Relaxed structures from a DFT study of Zn on Ge's site in GeO2 (P3121)

They can include metastable forms and reference structures, such as a clean host or a free molecule. Learned potentials proposed many of the starting structures, and made any amorphous part.

A periodic cell (Ge23O48Zn, charge +3, net moment 1 μB), relaxed in DD-RSH-CAM:
72
Lattice="-4.9875 -8.6387 0 -9.9751 0 0 0 0 -11.3487" pbc="T T T"
Ge -11.048 -2.033 -11.304
O -6.586 -0.37 -10.932
O -9.341 -4.843 -10.779
O -4.071 -4.624 -10.799
O -1.735 -0.516 -10.816
O -6.276 -3.023 -10.125
O -8.794 -7.475 -10.027
O -11.103 -2.976 -9.863
O -8.911 -0.451 -9.773
Zn -10.451 -8.606 -9.558
Ge -5.245 -4.261 -9.583
Ge -7.595 -8.632 -9.46
Ge -10.218 -4.359 -9.392
O -6.13 -5.64 -9.066
O -13.813 -8.288 -8.934
O -11.251 -5.643 -8.873
O -3.841 -1.094 -8.865
O -4.367 -3.777 -8.181
O -6.699 -8.122 -8.113
O -9.13 -4.122 -8.072
O -11.538 -8.21 -7.937
Ge -6.073 -6.587 -7.641
Ge -3.768 -2.308 -7.585
Ge -11.195 -6.53 -7.416
O -2.159 -2.525 -7.063
O -4.514 -6.747 -6.98
O -9.591 -6.904 -6.936
Ge -8.7 -3.343 -6.638
O -7.054 -2.98 -6.569
O -7.04 -5.964 -6.347
O -4.656 -1.639 -6.282
O -9.614 -1.994 -6.173
O -12.073 -5.895 -6.126
Ge -8.56 -6.348 -5.702
Ge -1.289 -1.996 -5.687
Ge -3.706 -6.199 -5.585
Ge -6.137 -1.973 -5.501
O -9.138 -4.644 -5.334
O -6.868 -0.471 -5.157
O -1.761 -0.455 -5.138
O -4.285 -4.703 -4.978
O -11.358 -3.151 -4.401
O -13.776 -7.31 -4.29
O -8.626 -7.302 -4.298
O -6.006 -2.833 -4.011
Ge -10.226 -4.304 -3.873
Ge -12.801 -8.635 -3.798
Ge -2.702 -0.02 -3.774
Ge -5.263 -4.312 -3.643
O -10.95 -5.798 -3.543
O -3.633 -1.378 -3.259
O -8.797 -1.3 -3.283
O -6.382 -5.502 -3.169
O -9.218 -3.891 -2.575
O -11.789 -8.188 -2.487
O -6.743 -8.202 -2.423
O -4.141 -4.019 -2.219
Ge -11.088 -6.697 -2.066
Ge -8.633 -2.386 -1.962
Ge -6.257 -6.66 -1.886
Ge -3.56 -2.313 -1.831
O -4.6 -6.675 -1.435
O -7.024 -2.639 -1.444
O -9.576 -6.98 -1.324
O -2.004 -2.691 -1.255
O -12.018 -5.693 -1.01
Ge -3.692 -5.338 -0.925
O -9.484 -1.85 -0.581
O -4.526 -1.802 -0.559
O -7.095 -6.121 -0.495
Ge -6.213 -1.915 -0.117
Ge -8.715 -6.314 -0.006

A periodic cell (Ge23O48Zn, charge +2, net moment 2 μB), relaxed in DD-RSH-CAM:
72
Lattice="-4.9875 -8.6387 0 -9.9751 0 0 0 0 -11.3487" pbc="T T T"
Ge -8.721 -6.302 -11.337
Ge -11.069 -2.035 -11.28
O -6.572 -0.357 -11.043
O -4.118 -4.621 -10.835
O -1.754 -0.526 -10.779
O -9.319 -4.828 -10.738
O -8.843 -7.483 -10.059
O -6.257 -2.986 -10.122
O -11.189 -3.052 -9.903
Ge -5.245 -4.242 -9.58
Zn -10.744 -8.631 -9.46
Ge -7.675 -8.622 -9.459
Ge -10.252 -4.384 -9.362
O -13.983 -8.566 -9.338
O -6.151 -5.602 -9.053
O -8.978 -1.049 -9.019
O -3.864 -1.125 -8.874
O -11.239 -5.665 -8.827
O -4.337 -3.782 -8.193
O -6.761 -8.084 -8.123
O -9.147 -3.991 -8.092
O -11.519 -8.275 -7.853
Ge -6.068 -6.582 -7.647
Ge -3.743 -2.306 -7.596
Ge -11.15 -6.703 -7.431
O -4.482 -6.783 -7.062
O -2.118 -2.497 -7.086
O -9.466 -6.743 -6.991
Ge -8.705 -3.269 -6.642
O -7.052 -2.93 -6.596
O -6.94 -5.945 -6.284
O -4.577 -1.707 -6.225
O -12.004 -5.96 -6.138
O -9.6 -1.937 -6.093
Ge -8.506 -6.274 -5.703
Ge -3.646 -6.247 -5.668
Ge -1.295 -1.961 -5.687
Ge -6.108 -1.958 -5.521
O -9.085 -4.562 -5.314
O -1.786 -0.42 -5.151
O -6.821 -0.48 -5.087
O -4.245 -4.756 -5.032
O -13.793 -7.341 -4.355
O -11.376 -3.112 -4.393
O -8.618 -7.238 -4.298
O -5.977 -2.87 -4.05
Ge -10.217 -4.251 -3.883
Ge -12.803 -8.619 -3.784
Ge -7.71 -8.615 -3.788
Ge -5.229 -4.351 -3.712
O -10.936 -5.749 -3.555
O -3.654 -1.341 -3.281
O -6.368 -5.504 -3.192
O -8.82 -1.244 -3.211
O -9.244 -3.841 -2.556
O -11.802 -8.121 -2.485
O -6.766 -8.186 -2.423
O -4.106 -4.028 -2.274
Ge -11.079 -6.641 -2.076
Ge -6.266 -6.646 -1.891
Ge -8.646 -2.354 -1.912
Ge -3.536 -2.311 -1.88
O -4.599 -6.667 -1.469
O -7.026 -2.641 -1.453
O -9.558 -6.907 -1.355
O -1.966 -2.634 -1.31
O -12.022 -5.648 -1.02
Ge -3.702 -5.322 -0.955
O -4.497 -1.854 -0.587
O -7.098 -6.104 -0.5
O -9.478 -1.841 -0.506
Ge -6.181 -1.916 -0.144

A periodic cell (Ge23O48Zn), relaxed in DD-RSH-CAM:
72
Lattice="-4.9875 -8.6387 0 -9.9751 0 0 0 0 -11.3487" pbc="T T T"
Ge -11.078 -2.018 -11.309
O -4.295 -4.586 -10.929
O -6.674 -0.43 -10.852
O -9.185 -4.787 -10.775
O -1.705 -0.505 -10.78
O -8.685 -7.387 -10.03
O -13.877 -7.043 -9.969
O -11.205 -3.123 -10.002
O -6.18 -2.954 -9.977
Zn -13.179 -8.635 -9.451
Ge -5.179 -4.275 -9.486
Ge -2.676 -0.001 -9.459
Ge -10.166 -4.36 -9.432
O -11.165 -5.683 -8.938
O -6.219 -5.511 -8.911
O -8.878 -1.599 -8.948
O -3.696 -1.252 -8.887
O -11.679 -8.201 -8.053
O -6.688 -8.135 -8.143
O -4.198 -3.851 -8.14
O -9.283 -4.052 -7.987
Ge -6.09 -6.622 -7.609
Ge -8.657 -2.489 -7.552
Ge -3.629 -2.343 -7.558
Ge -11.057 -6.6 -7.512
O -9.477 -6.919 -6.973
O -4.498 -6.888 -7.02
O -7.033 -2.654 -6.988
O -2.033 -2.584 -6.989
O -11.998 -6.068 -6.203
O -6.97 -6.04 -6.248
O -9.482 -1.842 -6.171
O -4.549 -1.737 -6.241
Ge -8.555 -6.281 -5.661
Ge -3.644 -6.28 -5.664
Ge -11.098 -1.992 -5.655
Ge -6.154 -1.983 -5.685
O -9.205 -4.795 -5.114
O -4.232 -4.769 -5.125
O -6.751 -0.463 -5.137
O -1.698 -0.47 -5.121
O -13.696 -7.358 -4.335
O -8.649 -7.359 -4.331
O -11.209 -3.069 -4.316
O -6.199 -3.013 -4.31
Ge -12.694 -8.636 -3.784
Ge -10.191 -4.339 -3.784
Ge -5.203 -4.299 -3.782
Ge -2.665 -0.001 -3.784
O -11.188 -5.623 -3.254
O -6.22 -5.569 -3.253
O -8.705 -1.279 -3.235
O -3.654 -1.287 -3.238
O -4.213 -3.851 -2.454
O -11.749 -8.172 -2.422
O -6.689 -8.167 -2.446
O -9.217 -3.872 -2.445
Ge -11.145 -6.653 -1.879
Ge -6.111 -6.646 -1.913
Ge -8.633 -2.359 -1.905
Ge -3.568 -2.364 -1.905
O -4.495 -6.796 -1.397
O -7.013 -2.564 -1.361
O -9.538 -6.899 -1.327
O -1.981 -2.606 -1.32
O -7.021 -6.055 -0.579
O -12.022 -5.987 -0.572
O -4.486 -1.721 -0.596
O -9.486 -1.752 -0.548
Ge -6.067 -2.031 -0.051
Ge -8.618 -6.295 -0.009
Ge -3.674 -6.15 -0.013

A periodic cell (Ge23O48Zn, charge -1, net moment 1 μB), relaxed in DD-RSH-CAM:
72
Lattice="-4.9875 -8.6387 0 -9.9751 0 0 0 0 -11.3487" pbc="T T T"
Ge -3.697 -6.203 -11.327
Ge -11.071 -2.025 -11.331
O -4.283 -4.616 -10.931
O -6.662 -0.305 -10.943
O -9.208 -4.805 -10.782
O -1.703 -0.511 -10.807
O -8.64 -7.368 -10.013
O -13.949 -7.13 -9.969
O -11.221 -3.129 -10.021
O -6.201 -2.91 -10.022
Zn -8.004 -0.064 -9.641
Ge -7.626 -8.635 -9.469
Ge -5.213 -4.218 -9.543
Ge -10.18 -4.357 -9.437
O -11.182 -5.666 -8.92
O -6.235 -5.465 -8.93
O -8.968 -1.462 -8.892
O -3.65 -1.238 -8.869
O -4.214 -3.83 -8.183
O -6.673 -8.111 -8.146
O -11.679 -8.218 -8.01
O -9.278 -4.014 -8.019
Ge -6.062 -6.592 -7.654
Ge -8.68 -2.44 -7.58
Ge -3.622 -2.351 -7.565
Ge -11.055 -6.621 -7.517
O -4.473 -6.843 -7.056
O -9.455 -6.892 -6.994
O -7.05 -2.641 -7.03
O -2.042 -2.624 -6.96
O -6.943 -6.042 -6.263
O -4.558 -1.744 -6.256
O -11.982 -6.088 -6.185
O -9.472 -1.905 -6.128
Ge -8.532 -6.277 -5.674
Ge -3.64 -6.277 -5.675
Ge -6.17 -1.988 -5.718
Ge -11.094 -2.044 -5.63
O -6.786 -0.483 -5.164
O -9.192 -4.812 -5.085
O -4.226 -4.767 -5.13
O -1.693 -0.516 -5.108
O -13.726 -7.382 -4.366
O -8.625 -7.381 -4.362
O -11.213 -3.116 -4.291
O -6.207 -3.025 -4.346
Ge -5.207 -4.297 -3.793
Ge -7.728 -0.013 -3.8
Ge -2.664 -0.025 -3.78
Ge -10.167 -4.36 -3.739
O -6.229 -5.573 -3.275
O -11.163 -5.635 -3.195
O -8.714 -1.283 -3.213
O -3.665 -1.295 -3.228
O -11.722 -8.18 -2.488
O -6.685 -8.166 -2.454
O -4.207 -3.855 -2.477
O -9.166 -3.872 -2.432
Ge -6.108 -6.64 -1.924
Ge -8.559 -2.363 -1.877
Ge -3.591 -2.371 -1.879
Ge -11.16 -6.699 -1.833
O -4.491 -6.787 -1.417
O -6.945 -2.565 -1.362
O -9.538 -6.925 -1.315
O -1.974 -2.6 -1.349
O -7.028 -6.056 -0.597
O -4.455 -1.742 -0.552
O -12.046 -6.011 -0.548
O -9.468 -1.79 -0.535
Ge -8.616 -6.307 -0.009
Ge -6.103 -1.818 -0.023

A periodic cell (Ge23O48Zn, charge +2, atomic moments summing to 1.7 μB), relaxed in r2SCAN:
72
Lattice="-4.9875 -8.6387 0 -9.9751 0 0 0 0 -11.3487" pbc="T T T"
Ge -8.703 -6.26 -11.337
Ge -11.044 -1.99 -11.29
O -6.613 -0.253 -11.09
O -1.745 -0.412 -10.864
O -9.35 -4.717 -10.842
O -4.079 -4.547 -10.797
O -8.891 -7.413 -9.982
O -6.334 -2.923 -10.037
O -11.273 -2.98 -9.849
Ge -5.305 -4.253 -9.555
Zn -10.777 -8.593 -9.475
Ge -7.688 -8.622 -9.457
Ge -10.302 -4.378 -9.386
O -14.05 -8.445 -9.336
O -6.226 -5.688 -9.102
O -9.049 -1.018 -9.149
O -11.293 -5.74 -8.911
O -3.914 -1.187 -8.949
O -9.091 -4.071 -8.133
O -4.378 -3.888 -8.092
O -6.751 -8.203 -8.034
O -11.566 -8.368 -7.829
Ge -6.04 -6.636 -7.628
Ge -3.737 -2.343 -7.598
Ge -11.148 -6.748 -7.434
O -9.401 -6.838 -7.053
O -4.384 -6.843 -7.103
O -2.048 -2.555 -7.147
Ge -8.674 -3.251 -6.677
O -6.97 -2.924 -6.71
O -6.861 -5.919 -6.216
O -4.487 -1.62 -6.175
O -11.929 -5.875 -6.112
O -9.533 -1.837 -6.13
Ge -8.493 -6.281 -5.699
Ge -3.622 -6.191 -5.657
Ge -1.273 -1.917 -5.709
Ge -6.1 -1.891 -5.554
O -9.097 -4.548 -5.317
O -6.854 -0.363 -5.17
O -1.769 -0.314 -5.208
O -4.256 -4.629 -5.115
O -11.421 -3.061 -4.356
O -13.856 -7.248 -4.261
O -8.699 -7.206 -4.222
O -6.101 -2.823 -4.031
Ge -10.267 -4.277 -3.861
Ge -12.857 -8.618 -3.783
Ge -7.735 -8.621 -3.781
Ge -5.275 -4.329 -3.729
O -11.073 -5.793 -3.558
O -3.73 -1.385 -3.345
O -8.896 -1.321 -3.288
O -6.409 -5.56 -3.226
O -9.248 -3.966 -2.479
O -11.799 -8.256 -2.422
O -6.747 -8.297 -2.36
O -4.108 -4.057 -2.268
Ge -11.066 -6.721 -2.035
Ge -6.235 -6.696 -1.868
Ge -8.624 -2.408 -1.917
Ge -3.524 -2.319 -1.873
O -6.952 -2.716 -1.477
O -9.457 -6.993 -1.404
O -4.523 -6.782 -1.431
O -1.888 -2.678 -1.368
O -11.938 -5.688 -0.879
Ge -3.667 -5.355 -0.913
O -9.386 -1.786 -0.459
O -4.431 -1.781 -0.51
O -7.015 -6.047 -0.436
Ge -6.181 -1.872 -0.132

A periodic cell (Ge23O48Zn, atomic moments summing to 1.7 μB), relaxed in r2SCAN:
72
Lattice="-4.9875 -8.6387 0 -9.9751 0 0 0 0 -11.3487" pbc="T T T"
Ge -11.083 -1.982 -11.325
Ge -6.108 -1.867 -11.33
O -4.281 -4.541 -10.944
O -6.761 -0.282 -10.874
O -9.195 -4.683 -10.836
O -1.702 -0.399 -10.838
O -8.754 -7.31 -9.951
O -13.862 -7.064 -9.912
O -11.29 -3.061 -9.938
O -6.283 -2.904 -9.913
Zn -13.033 -8.628 -9.453
Ge -5.241 -4.258 -9.483
Ge -2.728 0.001 -9.458
Ge -10.229 -4.379 -9.436
O -11.264 -5.738 -9.004
O -6.3 -5.576 -8.979
O -8.854 -1.57 -9.006
O -3.765 -1.327 -8.963
O -6.685 -8.239 -8.083
O -4.207 -3.954 -8.082
O -11.754 -8.352 -8.025
O -9.273 -4.091 -7.974
Ge -11.09 -6.767 -7.581
Ge -6.092 -6.656 -7.594
Ge -3.592 -2.389 -7.564
Ge -8.611 -2.511 -7.539
O -9.419 -6.999 -7.065
O -4.43 -6.928 -7.083
O -6.923 -2.684 -7.066
O -1.921 -2.621 -7.066
O -11.899 -6.036 -6.181
O -6.931 -6 -6.185
O -4.436 -1.702 -6.173
O -9.394 -1.753 -6.143
Ge -8.599 -6.259 -5.686
Ge -13.574 -6.247 -5.685
Ge -11.076 -1.941 -5.657
Ge -6.108 -1.944 -5.684
O -9.22 -4.691 -5.179
O -4.232 -4.678 -5.196
O -6.741 -0.368 -5.202
O -1.726 -0.366 -5.186
O -13.765 -7.306 -4.28
O -8.763 -7.304 -4.269
O -11.278 -2.996 -4.255
O -6.282 -2.974 -4.262
Ge -10.227 -4.325 -3.776
Ge -5.241 -4.313 -3.791
Ge -7.742 0.001 -3.784
Ge -2.739 -0.001 -3.784
O -11.267 -5.664 -3.303
O -6.289 -5.644 -3.313
O -8.775 -1.334 -3.288
O -3.774 -1.336 -3.298
O -11.731 -8.27 -2.365
O -6.714 -8.274 -2.383
O -9.219 -3.96 -2.372
O -4.235 -3.948 -2.388
Ge -11.097 -6.696 -1.881
Ge -6.091 -6.699 -1.911
Ge -8.586 -2.391 -1.882
Ge -3.616 -2.38 -1.88
O -9.425 -6.939 -1.391
O -4.409 -6.887 -1.425
O -6.912 -2.601 -1.383
O -1.948 -2.644 -1.382
O -11.915 -5.962 -0.496
O -6.91 -6.021 -0.501
O -9.421 -1.711 -0.485
O -4.436 -1.638 -0.502
Ge -8.58 -6.25 -0.002
Ge -3.631 -6.126 -0.029

A periodic cell (Ge23O48Zn, charge -1, net moment 1 μB), relaxed in DD-RSH-CAM:
72
Lattice="-4.9875 -8.6387 0 -9.9751 0 0 0 0 -11.3487" pbc="T T T"
Ge -3.691 -6.202 -11.334
Ge -11.05 -2.048 -11.264
O -4.29 -4.627 -10.891
O -6.693 -0.416 -10.908
O -1.684 -0.528 -10.769
O -9.201 -4.807 -10.733
O -8.64 -7.401 -10.048
O -13.955 -7.176 -10.02
O -11.223 -3.174 -9.986
O -6.195 -2.967 -9.997
Ge -5.194 -4.276 -9.476
Ge -10.2 -4.421 -9.373
Ge -2.64 -0.002 -9.448
Zn -12.995 -8.574 -9.266
O -11.186 -5.729 -8.893
O -6.234 -5.508 -8.893
O -8.96 -1.508 -8.946
O -3.652 -1.271 -8.904
O -6.691 -8.126 -8.11
O -4.22 -3.834 -8.133
O -11.65 -8.332 -7.969
O -9.272 -4.019 -7.987
Ge -6.085 -6.613 -7.583
Ge -8.683 -2.434 -7.588
Ge -3.629 -2.332 -7.558
Ge -11.088 -6.822 -7.544
O -9.442 -6.901 -7.011
O -4.483 -6.846 -7.027
O -7.058 -2.631 -7.015
O -2.041 -2.583 -6.969
O -4.551 -1.716 -6.251
O -11.935 -6.076 -6.205
O -6.963 -6.038 -6.217
O -9.48 -1.854 -6.149
Ge -13.547 -6.274 -5.688
Ge -8.58 -6.269 -5.688
Ge -6.173 -1.94 -5.732
Ge -11.096 -2 -5.642
O -9.193 -4.784 -5.089
O -4.18 -4.766 -5.132
O -6.733 -0.458 -5.077
O -1.699 -0.475 -5.11
O -13.701 -7.355 -4.351
O -6.177 -3.005 -4.371
O -8.653 -7.345 -4.34
O -11.214 -3.067 -4.293
Ge -12.713 -8.626 -3.765
Ge -7.654 -8.615 -3.785
Ge -10.193 -4.343 -3.774
Ge -5.179 -4.278 -3.825
O -6.223 -5.523 -3.273
O -11.194 -5.613 -3.218
O -8.735 -1.258 -3.201
O -3.64 -1.259 -3.206
O -6.682 -8.123 -2.458
O -4.203 -3.826 -2.479
O -11.77 -8.157 -2.401
O -9.211 -3.872 -2.438
Ge -6.106 -6.596 -1.935
Ge -8.625 -2.362 -1.892
Ge -3.544 -2.36 -1.893
Ge -11.157 -6.65 -1.846
O -4.487 -6.739 -1.434
O -6.993 -2.553 -1.38
O -9.545 -6.895 -1.311
O -1.958 -2.599 -1.303
O -7.029 -6.015 -0.604
O -4.469 -1.746 -0.573
O -12.035 -5.999 -0.533
O -9.462 -1.798 -0.513
Ge -6.068 -2.012 -0.051
Ge -8.612 -6.287 -0.001
